Relaxed structures: ScSi2NbO8

Biaxial strain was applied to ScSi2NbO8 in the (110) plane. Positive strain is tensile. The atoms and the rest of the lattice relaxed, so that the only stress is the imposed one.

ScSi2NbO8 (I-4m2), relaxed in LAK (VASP):
{"group": "I-4m2", "cell": {"a": 6.525, "c": 5.949}, "sites": [["Nb", "2a", 0, 0, 0], ["O", "8i", 0, 0.1809, 0.3132], ["O", "8i", 0, 0.3085, 0.9248], ["Sc", "2c", 0, 0.5, 0.25], ["Si", "2b", 0, 0, 0.5], ["Si", "2d", 0, 0.5, 0.75]]}

ScSi2NbO8 (I-4m2), -1.2% biaxial strain in the (110) plane, relaxed in r2SCAN (VASP):
{"group": "F222", "cell": {"a": 5.85, "b": 9.076, "c": 9.31}, "sites": [["Nb", "4a", 0, 0, 0], ["O", "16k", 0.0746, 0.1535, 0.1538], ["O", "16k", 0.1884, 0.0915, 0.5902], ["Sc", "4d", 0.25, 0.25, 0.75], ["Si", "4b", 0, 0, 0.5], ["Si", "4c", 0.25, 0.25, 0.25]]}

ScSi2NbO8 (I-4m2), -1.2% biaxial strain in the (110) plane, relaxed in PBEsol (Quantum ESPRESSO):
{"group": "F222", "cell": {"a": 5.838, "b": 9.065, "c": 9.302}, "sites": [["Nb", "4a", 0, 0, 0], ["O", "16k", 0.0725, 0.1536, 0.1537], ["O", "16k", 0.19, 0.0918, 0.5905], ["Sc", "4d", 0.25, 0.25, 0.75], ["Si", "4b", 0, 0, 0.5], ["Si", "4c", 0.25, 0.25, 0.25]]}

ScSi2NbO8 (I-4m2), -1.2% biaxial strain in the (110) plane, relaxed in LAK (VASP):
{"group": "F222", "cell": {"a": 5.877, "b": 9.117, "c": 9.355}, "sites": [["Nb", "4a", 0, 0, 0], ["O", "16k", 0.0748, 0.1541, 0.1544], ["O", "16k", 0.1873, 0.0912, 0.5898], ["Sc", "4d", 0.25, 0.25, 0.75], ["Si", "4b", 0, 0, 0.5], ["Si", "4c", 0.25, 0.25, 0.25]]}

ScSi2NbO8 (I-4m2), -2.4% biaxial strain in the (110) plane, relaxed in r2SCAN (VASP):
{"group": "F222", "cell": {"a": 5.779, "b": 8.966, "c": 9.438}, "sites": [["Nb", "4a", 0, 0, 0], ["O", "16k", 0.0743, 0.1532, 0.1541], ["O", "16k", 0.1887, 0.0925, 0.5894], ["Sc", "4d", 0.25, 0.25, 0.75], ["Si", "4b", 0, 0, 0.5], ["Si", "4c", 0.25, 0.25, 0.25]]}

ScSi2NbO8 (I-4m2), -2.4% biaxial strain in the (110) plane, relaxed in PBEsol (Quantum ESPRESSO):
{"group": "F222", "cell": {"a": 5.767, "b": 8.955, "c": 9.431}, "sites": [["Nb", "4a", 0, 0, 0], ["O", "16k", 0.0723, 0.1533, 0.1539], ["O", "16k", 0.1902, 0.0927, 0.5898], ["Sc", "4d", 0.25, 0.25, 0.75], ["Si", "4b", 0, 0, 0.5], ["Si", "4c", 0.25, 0.25, 0.25]]}

ScSi2NbO8 (I-4m2), -2.4% biaxial strain in the (110) plane, relaxed in LAK (VASP):
{"group": "F222", "cell": {"a": 5.806, "b": 9.006, "c": 9.485}, "sites": [["Nb", "4a", 0, 0, 0], ["O", "16k", 0.0745, 0.1538, 0.1548], ["O", "16k", 0.1877, 0.0921, 0.5891], ["Sc", "4d", 0.25, 0.25, 0.75], ["Si", "4b", 0, 0, 0.5], ["Si", "4c", 0.25, 0.25, 0.25]]}

ScSi2NbO8 (I-4m2), -3.6% biaxial strain in the (110) plane, relaxed in r2SCAN (VASP):
{"group": "F222", "cell": {"a": 5.708, "b": 8.856, "c": 9.568}, "sites": [["Nb", "4a", 0, 0, 0], ["O", "16k", 0.0742, 0.1527, 0.1545], ["O", "16k", 0.1888, 0.0937, 0.5885], ["Sc", "4d", 0.25, 0.25, 0.75], ["Si", "4b", 0, 0, 0.5], ["Si", "4c", 0.25, 0.25, 0.25]]}

ScSi2NbO8 (I-4m2), -3.6% biaxial strain in the (110) plane, relaxed in PBEsol (Quantum ESPRESSO):
{"group": "F222", "cell": {"a": 5.696, "b": 8.845, "c": 9.563}, "sites": [["Nb", "4a", 0, 0, 0], ["O", "16k", 0.0723, 0.1528, 0.1543], ["O", "16k", 0.1903, 0.094, 0.589], ["Sc", "4d", 0.25, 0.25, 0.75], ["Si", "4b", 0, 0, 0.5], ["Si", "4c", 0.25, 0.25, 0.25]]}

ScSi2NbO8 (I-4m2), -3.6% biaxial strain in the (110) plane, relaxed in LAK (VASP):
{"group": "F222", "cell": {"a": 5.734, "b": 8.895, "c": 9.616}, "sites": [["Nb", "4a", 0, 0, 0], ["O", "16k", 0.0743, 0.1532, 0.1552], ["O", "16k", 0.188, 0.0933, 0.5882], ["Sc", "4d", 0.25, 0.25, 0.75], ["Si", "4b", 0, 0, 0.5], ["Si", "4c", 0.25, 0.25, 0.25]]}

ScSi2NbO8 (I-4m2), -3.6% biaxial strain in the (110) plane, other dimensions held, relaxed in r2SCAN (VASP):
{"group": "F222", "cell": {"a": 5.708, "b": 8.856, "c": 9.186}, "sites": [["Nb", "4a", 0, 0, 0], ["O", "16k", 0.0745, 0.1526, 0.1532], ["O", "16k", 0.1875, 0.0933, 0.5911], ["Sc", "4d", 0.25, 0.25, 0.75], ["Si", "4b", 0, 0, 0.5], ["Si", "4c", 0.25, 0.25, 0.25]]}

ScSi2NbO8 (I-4m2), -3.6% biaxial strain in the (110) plane, other dimensions held, relaxed in PBEsol (Quantum ESPRESSO):
{"group": "F222", "cell": {"a": 5.696, "b": 8.845, "c": 9.176}, "sites": [["Nb", "4a", 0, 0, 0], ["O", "16k", 0.0725, 0.1527, 0.1531], ["O", "16k", 0.1889, 0.0937, 0.5915], ["Sc", "4d", 0.25, 0.25, 0.75], ["Si", "4b", 0, 0, 0.5], ["Si", "4c", 0.25, 0.25, 0.25]]}

ScSi2NbO8 (I-4m2), -3.6% biaxial strain in the (110) plane, other dimensions held, relaxed in LAK (VASP):
{"group": "F222", "cell": {"a": 5.734, "b": 8.895, "c": 9.227}, "sites": [["Nb", "4a", 0, 0, 0], ["O", "16k", 0.0748, 0.1531, 0.1538], ["O", "16k", 0.1865, 0.0929, 0.5907], ["Sc", "4d", 0.25, 0.25, 0.75], ["Si", "4b", 0, 0, 0.5], ["Si", "4c", 0.25, 0.25, 0.25]]}
